Relaxed structures: TaOSe

In TaOSe, every Se atom was replaced by S or Te. Each began in the structure of TaOSe, and the atoms and the lattice relaxed within its symmetry.

TaOTe (Pmn21), held on the lattice of TaOSe, relaxed in PBEsol (VASP):
{"group": "Pmn2_1", "cell": {"a": 3.169, "b": 5.835, "c": 5.37}, "sites": [["O", "2a", 0, 0.3429, 0.2594], ["Ta", "2a", 0, 0.5647, 0.9815], ["Te", "2a", 0, 0.1353, 0.7591]]}
